Relaxed structures: YNiSi

In YNiSi, every Ni atom was replaced by Ti, Cu or Ru. Each began in the structure of YNiSi, and the atoms and the lattice relaxed within its symmetry.

YNiSi (P4/nmm), relaxed in PBEsol (our DFT code):
{"group": "P4/nmm", "origin": 2, "cell": {"a": 4.026, "c": 6.383}, "sites": [["Ni", "2a", 0.25, 0.75, 0], ["Si", "2c", 0.25, 0.25, 0.191], ["Y", "2c", 0.25, 0.25, 0.6809]]}

YNiSi (P4/nmm), relaxed in BEEF-vdW (VASP):
{"group": "P4/nmm", "origin": 2, "cell": {"a": 4.084, "c": 6.407}, "sites": [["Ni", "2a", 0.25, 0.75, 0], ["Si", "2c", 0.25, 0.25, 0.1948], ["Y", "2c", 0.25, 0.25, 0.6798]]}

YNiSi (P4/nmm), relaxed in LDA (GPAW):
{"group": "P4/nmm", "origin": 2, "cell": {"a": 3.986, "c": 6.331}, "sites": [["Ni", "2a", 0.25, 0.75, 0], ["Si", "2c", 0.25, 0.25, 0.1917], ["Y", "2c", 0.25, 0.25, 0.6807]]}

YNiSi (P4/nmm), relaxed in r2SCAN+rVV10 (our DFT code):
{"group": "P4/nmm", "origin": 2, "cell": {"a": 4.056, "c": 6.392}, "sites": [["Ni", "2a", 0.25, 0.75, 0], ["Si", "2c", 0.25, 0.25, 0.1901], ["Y", "2c", 0.25, 0.25, 0.6836]]}

YNiSi (P4/nmm), relaxed in HSE06 (our DFT code):
{"group": "P4/nmm", "origin": 2, "cell": {"a": 4.092, "c": 6.335}, "sites": [["Ni", "2a", 0.25, 0.75, 0], ["Si", "2c", 0.25, 0.25, 0.1865], ["Y", "2c", 0.25, 0.25, 0.6844]]}

YTiSi (P4/nmm), relaxed in r2SCAN (our DFT code):
{"group": "P4/nmm", "origin": 2, "cell": {"a": 4.043, "c": 7.56}, "sites": [["Si", "2c", 0.25, 0.25, 0.2361], ["Ti", "2a", 0.25, 0.75, 0], ["Y", "2c", 0.25, 0.25, 0.6564]]}

YTiSi (P4/nmm), relaxed in BEEF-vdW (VASP):
{"group": "P4/nmm", "origin": 2, "cell": {"a": 4.031, "c": 7.553}, "sites": [["Si", "2c", 0.25, 0.25, 0.2379], ["Ti", "2a", 0.25, 0.75, 0], ["Y", "2c", 0.25, 0.25, 0.6552]]}

YTiSi (P4/nmm), relaxed in LDA (GPAW):
{"group": "P4/nmm", "origin": 2, "cell": {"a": 3.951, "c": 7.448}, "sites": [["Si", "2c", 0.25, 0.25, 0.2378], ["Ti", "2a", 0.25, 0.75, 0], ["Y", "2c", 0.25, 0.25, 0.654]]}

YTiSi (P4/nmm), relaxed in r2SCAN+rVV10 (our DFT code):
{"group": "P4/nmm", "origin": 2, "cell": {"a": 4.034, "c": 7.537}, "sites": [["Si", "2c", 0.25, 0.25, 0.2366], ["Ti", "2a", 0.25, 0.75, 0], ["Y", "2c", 0.25, 0.25, 0.6557]]}

YTiSi (P4/nmm), relaxed in HSE06 (our DFT code):
{"group": "P4/nmm", "origin": 2, "cell": {"a": 4.043, "c": 7.5}, "sites": [["Si", "2c", 0.25, 0.25, 0.2342], ["Ti", "2a", 0.25, 0.75, 0], ["Y", "2c", 0.25, 0.25, 0.6548]]}

YCuSi (P4/nmm), relaxed in LDA (GPAW):
{"group": "P4/nmm", "origin": 2, "cell": {"a": 4.009, "c": 6.466}, "sites": [["Cu", "2a", 0.25, 0.75, 0], ["Si", "2c", 0.25, 0.25, 0.2179], ["Y", "2c", 0.25, 0.25, 0.6817]]}

YCuSi (P4/nmm), relaxed in r2SCAN+rVV10 (our DFT code):
{"group": "P4/nmm", "origin": 2, "cell": {"a": 4.074, "c": 6.567}, "sites": [["Cu", "2a", 0.25, 0.75, 0], ["Si", "2c", 0.25, 0.25, 0.218], ["Y", "2c", 0.25, 0.25, 0.6838]]}

YCuSi (P4/nmm), relaxed in HSE06 (our DFT code):
{"group": "P4/nmm", "origin": 2, "cell": {"a": 4.104, "c": 6.595}, "sites": [["Cu", "2a", 0.25, 0.75, 0], ["Si", "2c", 0.25, 0.25, 0.2226], ["Y", "2c", 0.25, 0.25, 0.6846]]}

YRuSi (P4/nmm), relaxed in BEEF-vdW (VASP):
{"group": "P4/nmm", "origin": 2, "cell": {"a": 4.215, "c": 6.507}, "sites": [["Ru", "2a", 0.25, 0.75, 0], ["Si", "2c", 0.25, 0.25, 0.1909], ["Y", "2c", 0.25, 0.25, 0.6774]]}

YRuSi (P4/nmm), relaxed in LDA (GPAW):
{"group": "P4/nmm", "origin": 2, "cell": {"a": 4.133, "c": 6.428}, "sites": [["Ru", "2a", 0.25, 0.75, 0], ["Si", "2c", 0.25, 0.25, 0.1913], ["Y", "2c", 0.25, 0.25, 0.6786]]}

YRuSi (P4/nmm), relaxed in r2SCAN+rVV10 (our DFT code):
{"group": "P4/nmm", "origin": 2, "cell": {"a": 4.195, "c": 6.479}, "sites": [["Ru", "2a", 0.25, 0.75, 0], ["Si", "2c", 0.25, 0.25, 0.1874], ["Y", "2c", 0.25, 0.25, 0.6802]]}

YRuSi (P4/nmm), held on the lattice of YNiSi, relaxed in r2SCAN (our DFT code):
{"group": "P4/nmm", "origin": 2, "cell": {"a": 4.068, "c": 6.413}, "sites": [["Ru", "2a", 0.25, 0.75, 0], ["Si", "2c", 0.25, 0.25, 0.1936], ["Y", "2c", 0.25, 0.25, 0.6723]]}

YRuSi (P4/nmm), held on the lattice of YNiSi, relaxed in PBEsol (our DFT code):
{"group": "P4/nmm", "origin": 2, "cell": {"a": 4.026, "c": 6.382}, "sites": [["Ru", "2a", 0.25, 0.75, 0], ["Si", "2c", 0.25, 0.25, 0.1987], ["Y", "2c", 0.25, 0.25, 0.6693]]}

YRuSi (P4/nmm), held on the lattice of YNiSi, relaxed in BEEF-vdW (VASP):
{"group": "P4/nmm", "origin": 2, "cell": {"a": 4.084, "c": 6.407}, "sites": [["Ru", "2a", 0.25, 0.75, 0], ["Si", "2c", 0.25, 0.25, 0.1986], ["Y", "2c", 0.25, 0.25, 0.6692]]}

YRuSi (P4/nmm), held on the lattice of YNiSi, relaxed in LDA (GPAW):
{"group": "P4/nmm", "origin": 2, "cell": {"a": 3.986, "c": 6.33}, "sites": [["Ru", "2a", 0.25, 0.75, 0], ["Si", "2c", 0.25, 0.25, 0.2017], ["Y", "2c", 0.25, 0.25, 0.6686]]}

YRuSi (P4/nmm), held on the lattice of YNiSi, relaxed in r2SCAN+rVV10 (our DFT code):
{"group": "P4/nmm", "origin": 2, "cell": {"a": 4.056, "c": 6.393}, "sites": [["Ru", "2a", 0.25, 0.75, 0], ["Si", "2c", 0.25, 0.25, 0.1948], ["Y", "2c", 0.25, 0.25, 0.6714]]}

YRuSi (P4/nmm), held on the lattice of YNiSi, relaxed in HSE06 (our DFT code):
{"group": "P4/nmm", "origin": 2, "cell": {"a": 4.092, "c": 6.335}, "sites": [["Ru", "2a", 0.25, 0.75, 0], ["Si", "2c", 0.25, 0.25, 0.1899], ["Y", "2c", 0.25, 0.25, 0.6748]]}
